MgCdSn2O4 (Cmmm)

This crystal was built from MgCdZn2O4 (Cmmm; itself made from ZnO by substitution) by replacing Zn by Sn.

How was it computed?
We optimised the atoms and lattice with plane-wave r2SCAN in VASP, keeping the symmetry. We then ran the hybrid HSE06 (VASP) on the result. For comparison we relaxed it with PBEsol (GPAW) and the machine-learned potential PET-OMat-S.

Computing times, on virtual CPUs of a shared Intel Xeon server
Method | k-points | One run
r2SCAN (VASP) | 7×7×12 | not given
r2SCAN (GPAW) | 7×7×12 | 5.7 min on 8 CPUs
PBEsol (GPAW) | 7×7×12 | 2.4 min on 8 CPUs
HSE06 (VASP) | 6×6×12 | not given
PET-OMat-S | n/a | under 1 s on 1 CPU
One run is the wall time to compute the 8-atom cell from scratch, at fixed geometry with those k-points, plus any analysis of its bands, orbitals and charges, which differs between methods. HSE06 (VASP) takes its exact exchange from every second k-point along each axis.

A machine-learned potential finds that this structure, once disturbed, distorts and gains at least 178 meV per atom. HSE06 tends to make a metal's bands too wide and its moments too large, so a GGA is often nearer to measurement. The density of states is a broadened average over interpolated bands, and can be 20% or more from the value at the Fermi level itself.

Where are the atoms?
The crystal is orthorhombic (Cmmm). Its primitive cell in fractional coordinates:
a, b, c = 5.98, 5.98, 3.387 Å; α, β, γ = 90°, 90°, 111.86°
O 0.249 0.249 0
O 0.2078 0.7922 0.5
O 0.7922 0.2078 0.5
O 0.751 0.751 0
Mg 0 0 0.5
Sn 0.5 0 0
Sn 0 0.5 0
Cd 0.5 0.5 0.5

What does the calculation predict?
Property | Method and value
Formation energy (eV/atom) | r2SCAN gives −1.305, PBEsol gives −1.257
Volume per atom (Å³) | r2SCAN gives 14.05, PBEsol gives 13.75, PET-OMat-S gives 14.47
Bulk modulus (GPa) | PET-OMat-S gives 91
Density of states at E_F (states/eV per atom) | r2SCAN gives 0.15, HSE06 gives 0.07, PBEsol gives 0.22

It has no band gap in r2SCAN. It has none in HSE06 either.

What is known of its stability?
At 0 K, PET-OMat-S finds it unstable, with imaginary vibration at the zone centre (down to 237i cm⁻¹).